Relaxed structures: Zr6Mn7

Films of Zr6Mn7 with (10-11) faces were cut to different thicknesses. Each has the bulk's composition, and bare surfaces. The in-plane lattice was held at the bulk's, and all atoms relaxed.

Zr6Mn7 (R-3m), relaxed in r2SCAN:
{"group": "R-3m", "cell": {"a": 4.901, "c": 29.213}, "sites": [["Mn", "3a", 0, 0, 0], ["Mn", "18h", 0.002, 0.501, 0.4044], ["Zr", "6c", 0, 0, 0.1671], ["Zr", "6c", 0, 0, 0.3495], ["Zr", "6c", 0, 0, 0.4496]]}

The (10-11) surface of Zr6Mn7 (R-3m), 4.2 Å film, relaxed in PBEsol:
13
Lattice="4.8762 0 0 -2.4381 9.6851 0 0 0 16.7566" pbc="T T F"
Zr 2.438 5.948 6.446
Zr 2.438 9.069 6.93
Mn 0 7.459 6.97
Zr 0 4.465 7.83
Mn 1.044 1.605 8.234
Mn 3.833 1.605 8.234
Mn 0 9.071 8.378
Mn -1.395 6.852 8.522
Mn 1.395 6.852 8.522
Zr 2.438 3.993 8.926
Mn 2.438 0.999 9.786
Zr 2.438 9.074 9.827
Zr 0 2.51 10.31

The (10-11) surface of Zr6Mn7 (R-3m), 4.2 Å film, relaxed in r2SCAN:
13
Lattice="4.9008 0 0 -2.4504 9.8405 0 0 0 16.7566" pbc="T T F"
Zr 2.45 5.991 6.402
Mn 0 7.605 6.944
Zr 2.45 9.191 6.919
Zr 0 4.511 7.815
Mn 1.036 1.617 8.315
Mn 3.865 1.617 8.315
Mn -1.415 6.976 8.441
Mn 1.415 6.976 8.441
Mn 0 9.217 8.378
Zr 2.45 4.082 8.941
Mn 2.45 0.988 9.813
Zr 2.45 9.243 9.837
Zr 0 2.602 10.355

The (10-11) surface of Zr6Mn7 (R-3m), 8.4 Å film, spin-polarized, relaxed in PBEsol (doubtful):
26
Lattice="4.8762 0 0 -2.4381 9.6851 0 0 0 20.9348" pbc="T T F"
Zr 2.438 6.044 6.541
Zr 2.438 8.998 6.891
Mn 0 7.429 7.003
Zr 0 4.524 7.617
Mn 1.22 1.549 8.066
Mn 3.657 1.549 8.066
Mn 0 9.085 8.321
Mn -1.289 6.951 8.799
Mn 1.289 6.951 8.799
Zr 2.438 4.184 9.007
Zr 2.438 9.335 9.835
Mn 2.438 1.231 10.076
Zr 0 2.535 10.265
Zr 0 5.309 10.67
Mn 2.438 6.612 10.859
Zr 0 8.194 11.1
Zr 2.438 3.659 11.928
Mn 1.289 0.892 12.136
Mn 3.588 0.892 12.136
Mn 2.438 8.443 12.614
Mn -1.22 6.294 12.869
Mn 1.22 6.294 12.869
Zr 0 3.32 13.318
Mn 0 0.415 13.932
Zr 0 8.53 14.043
Zr 2.438 1.8 14.394

The (10-11) surface of Zr6Mn7 (R-3m), 12.5 Å film, relaxed in PBEsol:
39
Lattice="4.8762 0 0 -2.4381 9.6851 0 0 0 25.113" pbc="T T F"
Zr 2.438 6.115 6.552
Zr 2.438 9.127 6.915
Mn 0 7.501 7.049
Zr 0 4.517 7.58
Mn 1.34 1.591 8.076
Mn 3.536 1.591 8.076
Mn 0 9.131 8.355
Mn -1.298 6.987 8.805
Mn 1.298 6.987 8.805
Zr 2.438 4.189 8.982
Zr 2.438 9.349 9.846
Mn 2.438 1.248 10.196
Zr 0 2.555 10.175
Zr 0 5.37 10.634
Mn 2.438 6.635 10.907
Zr 0 8.223 11.103
Zr 2.438 3.72 11.86
Mn 1.213 0.933 12.159
Mn 3.663 0.933 12.159
Mn 2.438 8.457 12.556
Mn -1.225 6.297 12.954
Mn 1.225 6.297 12.954
Zr 0 3.509 13.253
Zr 0 8.691 14.01
Mn 0 0.595 14.206
Zr 2.438 1.859 14.479
Zr 2.438 4.675 14.938
Mn 0 5.982 14.917
Zr 2.438 7.565 15.267
Zr 0 3.04 16.131
Mn 1.14 0.243 16.308
Mn 3.736 0.243 16.308
Mn 0 7.784 16.757
Mn -1.098 5.638 17.037
Mn 1.098 5.638 17.037
Zr 2.438 2.712 17.533
Mn 0 9.414 18.064
Zr 2.438 7.788 18.198
Zr 0 1.115 18.561

The (10-11) surface of Zr6Mn7 (R-3m), 12.5 Å film, relaxed in r2SCAN:
39
Lattice="4.9008 0 0 -2.4504 9.8405 0 0 0 25.113" pbc="T T F"
Zr 2.45 6.244 6.511
Zr 2.45 9.276 6.879
Mn 0 7.65 7.054
Zr 0 4.606 7.548
Mn 1.353 1.609 8.067
Mn 3.547 1.609 8.067
Mn 0 9.285 8.338
Mn -1.315 7.115 8.793
Mn 1.315 7.115 8.793
Zr 2.45 4.266 8.944
Zr 2.45 9.516 9.844
Mn 2.45 1.265 10.195
Zr 0 2.608 10.157
Zr 0 5.463 10.626
Mn 2.45 6.758 10.931
Zr 0 8.35 11.1
Zr 2.45 3.784 11.857
Mn 1.221 0.954 12.152
Mn 3.679 0.954 12.152
Mn 2.45 8.593 12.556
Mn -1.229 6.391 12.961
Mn 1.229 6.391 12.961
Zr 0 3.562 13.256
Zr 0 8.836 14.013
Mn 0 0.587 14.182
Zr 2.45 1.883 14.486
Mn 0 6.081 14.918
Zr 2.45 4.738 14.956
Zr 2.45 7.671 15.269
Zr 0 3.08 16.169
Mn 1.136 0.23 16.32
Mn 3.765 0.23 16.32
Mn 0 7.901 16.775
Mn -1.097 5.736 17.046
Mn 1.097 5.736 17.046
Zr 2.45 2.74 17.565
Mn 0 9.537 18.059
Zr 2.45 7.91 18.234
Zr 0 1.101 18.602
